Crystal record: Fe2SeO6 (P321)

The starting structure is that of Sc2TeO6 (P321), with Sc replaced by Fe, and Te replaced by Se.

VASP relaxed the atoms and the lattice in PBE+U, with PBE PAW potentials (O, Fe_pv, Se), a 520 eV cutoff, Gaussian smearing of 0.05 eV, U = 5.3 eV on Fe d and 3×3×5 k-points along the computed cell's own vectors. r2SCAN was run once at that geometry, with no U, from the same starting spins. The spins are collinear and spin–orbit coupling is left out, so no moment has an orbital part. An atom's moment is the part within a sphere round it, so the atoms' moments needn't add up to the cell's. In a test, such moments on V to Ni lay typically 0.2 to 0.4 μB from measured ordered moments. In a test, a search of spin orders like the one below ended with antiparallel spins for three in four known antiferromagnets, and with parallel ones for seven in eight ferromagnets.

Computing times, on virtual CPUs of a shared Intel Xeon server
Method | k-points | Work | Runs | Total CPU time
PBE+U (VASP) | 3×3×5 | 1 cell of 27 atoms, relaxed | 6 | 1.9 h
r2SCAN (VASP) | 3×3×5 | 1 cell of 27 atoms, fixed geometry | 1 | 37 min
A total includes any relaxation, mostly from another method's geometry, and further runs for band edges, spin states, other properties or references, whose cells and meshes can differ.

The PBE+U formation energy is against the pure elements, each relaxed by the same method but with no U on Fe. It includes the fitted corrections of Wang et al. (2021) that the Materials Project uses: −0.687 eV for each O and −2.256 eV for each Fe. In a test on known compounds, such values lay typically 0.05 eV per atom from measured enthalpies, and over 0.18 in one case of ten. It doesn't show whether the crystal is stable against other compounds.

Net spin moment of the 27-atom cell: PBE+U gives 0.00 μB, r2SCAN gives 0.00 μB
Formation energy: PBE+U gives −1.409 eV/atom
Volume: PBE+U gives 10.41 Å³ per atom

In PBE+U the state given has antiparallel spins that cancel, and a gap at the computed k-points. Its spins started with sizes of 5 μB on Fe. The crystal was first relaxed from a start with parallel spins, and two other patterns of signs were then tried at that geometry. The lower lay 104 meV per atom of Fe below the first state, so it was relaxed in its turn and is the one given. The first had parallel spins, with a net moment of 30.00 μB for this cell. An order that wasn't tried may lie lower. The relaxation kept the symmetry of the atoms and their starting spins. Any distortions of under 0.02 Å were then averaged out.

The crystal is trigonal, P321 (No. 150), with a = 8.402 Å, c = 4.597 Å. These and the sites are of the conventional cell, and the computed one has 27 atoms.

Element | Site | Position | Spin moment in PBE+U (μB) | Spin moment in r2SCAN (μB)
O | 6g | 0.2082, 0.1161, 0.2180 | 0.00 | 0.00
O | 6g | 0.5440, 0.1262, 0.2660 | −0.02 | −0.03
O | 6g | 0.2353, 0.4584, 0.2876 | 0.03 | 0.04
Fe | 3f | 0, 0.3003, 1/2 | 4.27 | 4.07
Fe | 3e | 0, 0.6361, 0 | −4.29 | −4.09
Se | 1a | 0, 0, 0 | 0.02 | 0.03
Se | 2d | 2/3, 1/3, 0.4893 | −0.02 | −0.02